Relaxed structures: La2Mg3Cd5

In La2Mg3Cd5, every La atom was replaced by Y, Ce or Pr. Each began in the structure of La2Mg3Cd5, and the atoms and the lattice relaxed within its symmetry.

La2Mg3Cd5 (Amm2), relaxed in r2SCAN (VASP):
{"group": "Amm2", "cell": {"a": 6.502, "b": 7.026, "c": 11.33}, "sites": [["Cd", "2a", 0, 0, 0.1651], ["Cd", "8f", 0.2481, 0.2086, 0.9999], ["La", "2a", 0, 0, 0.7317], ["La", "2b", 0.5, 0, 0.2658], ["Mg", "2a", 0, 0, 0.404], ["Mg", "2b", 0.5, 0, 0.5918], ["Mg", "2b", 0.5, 0, 0.8419]]}

La2Mg3Cd5 (Amm2), relaxed in vdW-DF-C09 (SIESTA):
{"group": "Amm2", "cell": {"a": 6.413, "b": 6.966, "c": 11.238}, "sites": [["Cd", "2a", 0, 0, 0.1676], ["Cd", "8f", 0.2479, 0.2081, 0.0001], ["La", "2a", 0, 0, 0.7322], ["La", "2b", 0.5, 0, 0.2648], ["Mg", "2a", 0, 0, 0.4052], ["Mg", "2b", 0.5, 0, 0.5909], ["Mg", "2b", 0.5, 0, 0.8391]]}

Y2Mg3Cd5 (Amm2), unstable to distortion according to a learned potential, relaxed in PBEsol (VASP):
{"group": "Amm2", "cell": {"a": 6.223, "b": 6.984, "c": 10.905}, "sites": [["Cd", "2a", 0, 0, 0.1747], ["Cd", "8f", 0.2492, 0.2032, 0.0002], ["Mg", "2a", 0, 0, 0.4152], ["Mg", "2b", 0.5, 0, 0.5812], ["Mg", "2b", 0.5, 0, 0.8315], ["Y", "2a", 0, 0, 0.7323], ["Y", "2b", 0.5, 0, 0.2646]]}

Y2Mg3Cd5 (Amm2), unstable to distortion according to a learned potential, relaxed in vdW-DF-C09 (SIESTA):
{"group": "Amm2", "cell": {"a": 6.218, "b": 6.991, "c": 10.889}, "sites": [["Cd", "2a", 0, 0, 0.1765], ["Cd", "8f", 0.2493, 0.2029, 0.9999], ["Mg", "2a", 0, 0, 0.417], ["Mg", "2b", 0.5, 0, 0.5801], ["Mg", "2b", 0.5, 0, 0.8298], ["Y", "2a", 0, 0, 0.7335], ["Y", "2b", 0.5, 0, 0.2636]]}
